Relaxed structures: Li2Zn2PAs

One point defect at a time was put into strained Li2Zn2PAs: Li vacancy (10-fold site); Li-on-Zn antisite (10-fold site); As vacancy. The perfect cell has 24 atoms. Its lattice was held, and the atoms relaxed.

Li2Zn2PAs (R3m), under +1.2% of biaxial strain in the (0001) plane ({111} on the underlying cubic axes), relaxed in PBE (GPAW):
{"group": "R3m", "cell": {"a": 4.196, "c": 20.203}, "sites": [["As", "3a", 0, 0, 0], ["Li", "3a", 0, 0, 0.1275], ["Li", "3a", 0, 0, 0.6235], ["P", "3a", 0, 0, 0.4995], ["Zn", "3a", 0, 0, 0.377], ["Zn", "3a", 0, 0, 0.8725]]}

A neutral Li vacancy (10-fold site) in Li2Zn2PAs (R3m), under +1.2% of biaxial strain in the (0001) plane ({111} on the underlying cubic axes), 24-atom cell, spin-polarized, relaxed in PBE (GPAW):
{"group": "R3m", "cell": {"a": 8.392, "c": 20.203}, "sites": [["As", "3a", 0, 0, 0.9978], ["As", "9b", 0.0006, 0.5003, 0.0002], ["Li", "3a", 0, 0, 0.3779], ["Li", "9b", 0.001, 0.5005, 0.8712], ["Li", "9b", 0.1679, 0.3358, 0.7099], ["P", "3a", 0, 0, 0.5008], ["P", "9b", 0.167, 0.3341, 0.8336], ["Zn", "3a", 0, 0, 0.1275], ["Zn", "3a", 0, 0, 0.6227], ["Zn", "9b", 0.0051, 0.5025, 0.6211], ["Zn", "9b", 0.1726, 0.3451, 0.4642]]}

A neutral Li-on-Zn antisite (10-fold site) in Li2Zn2PAs (R3m), under +1.2% of biaxial strain in the (0001) plane ({111} on the underlying cubic axes), 24-atom cell, spin-polarized, relaxed in PBE (GPAW):
{"group": "R3m", "cell": {"a": 8.392, "c": 20.203}, "sites": [["As", "3a", 0, 0, 0.9999], ["As", "9b", 0.0001, 0.5, 0.9997], ["Li", "3a", 0, 0, 0.1291], ["Li", "3a", 0, 0, 0.3769], ["Li", "3a", 0, 0, 0.8728], ["Li", "9b", 0.0044, 0.5022, 0.8701], ["Li", "9b", 0.1682, 0.3365, 0.7109], ["P", "3a", 0, 0, 0.5004], ["P", "9b", 0.0061, 0.5031, 0.5008], ["Zn", "3a", 0, 0, 0.6223], ["Zn", "9b", 0.0053, 0.5027, 0.6218], ["Zn", "9b", 0.1703, 0.3407, 0.4629]]}

A neutral As vacancy in Li2Zn2PAs (R3m), under +1.2% of biaxial strain in the (0001) plane ({111} on the underlying cubic axes), 24-atom cell, relaxed in PBE (GPAW):
{"group": "R3m", "cell": {"a": 8.392, "c": 20.203}, "sites": [["As", "9b", 0.1686, 0.3371, 0.3344], ["Li", "3a", 0, 0, 0.3784], ["Li", "3a", 0, 0, 0.8918], ["Li", "9b", 0.1689, 0.3377, 0.2049], ["Li", "9b", 0.1935, 0.3869, 0.7036], ["P", "3a", 0, 0, 0.5004], ["P", "9b", 0.0021, 0.5011, 0.5], ["Zn", "3a", 0, 0, 0.1319], ["Zn", "3a", 0, 0, 0.6229], ["Zn", "9b", 0.1694, 0.3388, 0.4613], ["Zn", "9b", 0.1778, 0.3556, 0.9538]]}
